Relaxed structures: CsPbBiCl6

One point defect at a time was put into CsPbBiCl6: Cl interstitial; Cs interstitial. The perfect cell has 27 atoms. Its lattice was held, and the atoms relaxed.

A neutral Cl interstitial in CsPbBiCl6 (P312), 27-atom cell, spin-polarized, relaxed in r2SCAN:
28
Lattice="-3.6857 -6.3838 7.5429 7.3714 0 7.5429 -3.6857 6.3838 7.5429" pbc="T T T"
Cl -1.218 -2.446 5.422
Cl 2.805 0.129 5.373
Cl -1.336 2.39 5.381
Cs 0.125 -0.04 7.631
Cl 1.546 -2.714 9.533
Cl -2.447 -3.708 9.725
Cl 1.652 2.438 9.671
Cl -2.397 3.904 9.706
Cl 4.62 0.062 9.824
Cl -2.663 0.053 9.852
Bi 0.239 -4.405 11.247
Pb 0.117 4.456 11.199
Bi -3.601 2.203 11.323
Pb 3.685 -2.152 11.401
Pb -3.664 -2.076 11.391
Bi 3.699 2.15 11.406
Cl -1.32 2.528 12.821
Cl -1.529 -2.348 12.91
Cl -4.582 0.046 12.92
Cl 2.727 0.164 12.881
Cl 2.332 3.725 13.075
Cl 1.731 -3.287 13.278
Cs 3.562 -6.16 14.956
Cs -0.37 0.14 15.277
Cl -3.91 0.244 16.718
Cl 1.607 2.399 17.275
Cl 1.334 -2.188 17.486
Cl -1.35 0.431 18.828

A neutral Cl interstitial in CsPbBiCl6 (P312), 27-atom cell, spin-polarized, relaxed in PBEsol:
28
Lattice="-3.6528 -6.3268 7.445 7.3056 0 7.445 -3.6528 6.3268 7.445" pbc="T T T"
Cl 2.731 0.149 5.317
Cl -1.316 2.373 5.333
Cl -1.246 -2.4 5.361
Cs 0.128 -0.031 7.547
Cl 1.525 -2.722 9.358
Cl 1.668 2.512 9.487
Cl -2.375 -3.72 9.62
Cl 4.585 0.129 9.629
Cl -2.393 3.86 9.583
Cl -2.593 0.049 9.762
Bi 0.185 -4.351 11.091
Pb 0.127 4.452 11.066
Pb 3.657 -2.105 11.193
Bi -3.567 2.186 11.216
Bi 3.671 2.159 11.236
Pb -3.594 -2.062 11.271
Cl 2.651 0.162 12.645
Cl -1.401 -2.374 12.732
Cl -1.337 2.54 12.714
Cl -4.439 0.019 12.852
Cl 2.278 3.673 12.936
Cl 1.803 -3.287 13.05
Cs 3.533 -6.116 14.712
Cs -0.465 0.167 15.126
Cl -3.938 0.22 16.485
Cl 1.552 2.306 17.086
Cl 1.361 -2.133 17.269
Cl -1.408 0.316 18.575

A neutral Cs interstitial in CsPbBiCl6 (P312), 27-atom cell, spin-polarized, relaxed in r2SCAN:
{"group": "R32", "cell": {"a": 12.768, "c": 22.629}, "sites": [["Bi", "9d", 0, 0.3323, 0], ["Cl", "18f", 0.0589, 0.2042, 0.9244], ["Cl", "18f", 0.0788, 0.2316, 0.2514], ["Cl", "18f", 0.0948, 0.8828, 0.6137], ["Cs", "3b", 0, 0, 0.5], ["Cs", "9e", 0, 0.6405, 0.5], ["Pb", "3a", 0, 0, 0], ["Pb", "6c", 0, 0, 0.3117]]}

A neutral Cs interstitial in CsPbBiCl6 (P312), 27-atom cell, spin-polarized, relaxed in PBEsol (doubtful):
{"group": "R32", "cell": {"a": 12.654, "c": 22.335}, "sites": [["Bi", "9d", 0, 0.3319, 0], ["Cl", "18f", 0.0663, 0.2071, 0.9249], ["Cl", "18f", 0.0807, 0.2289, 0.2529], ["Cl", "18f", 0.1034, 0.8871, 0.6108], ["Cs", "3b", 0, 0, 0.5], ["Cs", "9e", 0, 0.6427, 0.5], ["Pb", "3a", 0, 0, 0], ["Pb", "6c", 0, 0, 0.3136]]}
